Hexagonal Au2AgGa from first principles

Au2AgGa was derived from Au2AgIn (P-6m2; itself made from Ag by substitution) by replacing In by Ga.

PBE: plane-wave DFT (VASP), gave the structure
SevenNet-l3i5: machine-learned potential, relaxed for itself

Computing times, on virtual CPUs of a shared server
Method | k-points | One run
PBE (VASP) | 15×15×4 | 43 s on 1 CPU
r2SCAN (VASP) | 15×15×4 | 3.7 min on 1 CPU
SevenNet-l3i5 | n/a | under 1 s on 1 CPU
One run is the wall time to compute the 4-atom cell from scratch, at fixed geometry with those k-points, plus any analysis of its bands, orbitals and charges, which differs between methods.

The density of states is a broadened average over interpolated bands, and can be 20% or more from the value at the Fermi level itself. The Fermi velocity is from interpolated bands, which at times puts it 10 to 20% too low.

Property | PBE | SevenNet-l3i5
Formation energy (eV/atom) | −0.078 | −0.103
Volume per atom (Å³) | 17.75 | 18.04
Bulk modulus (GPa) | n/a | 95
Density of states at E_F (states/eV per atom) | 0.23 | n/a
Mean Fermi velocity (10⁵ m/s) | 10.7 | n/a

It has no band gap in PBE.

At 0 K, SevenNet-l3i5 finds no imaginary vibration in a supercell of 64 atoms.

The crystal is hexagonal (P-6m2). Its primitive cell in extended XYZ format, in Å:
4
Lattice="3.0361 0 0 -1.5181 2.6294 0 0 0 8.8914" pbc="T T T"
Ag 0 0 0
Ga 0 1.753 4.446
Au 1.518 0.876 6.54
Au 1.518 0.876 2.351